Relaxed structures: Mg3ZnO4

The Mg and Zn atoms of Mg3ZnO4 were arranged in different patterns on the sites that they share. All patterns used one cell of 16 atoms with 8 of these sites, and the atoms and the lattice relaxed.

Mg3ZnO4 (I4/mmm), relaxed in PBE (VASP):
{"group": "I4/mmm", "cell": {"a": 4.271, "c": 17.097}, "sites": [["Mg", "4c", 0, 0.5, 0], ["Mg", "4d", 0, 0.5, 0.25], ["Mg", "4e", 0, 0, 0.1242], ["O", "2a", 0, 0, 0], ["O", "2b", 0, 0, 0.5], ["O", "4e", 0, 0, 0.2471], ["O", "8g", 0, 0.5, 0.1249], ["Zn", "4e", 0, 0, 0.374]]}

Mg3ZnO4 (Imma), relaxed in PBE (VASP):
{"group": "Imma", "cell": {"a": 4.269, "b": 4.27, "c": 17.101}, "sites": [["Mg", "4e", 0, 0.25, 0.0624], ["Mg", "4e", 0, 0.25, 0.3117], ["Mg", "4e", 0, 0.25, 0.8133], ["O", "4e", 0, 0.25, 0.1869], ["O", "4e", 0, 0.25, 0.4353], ["O", "4e", 0, 0.25, 0.6898], ["O", "4e", 0, 0.25, 0.938], ["Zn", "4e", 0, 0.25, 0.5629]]}
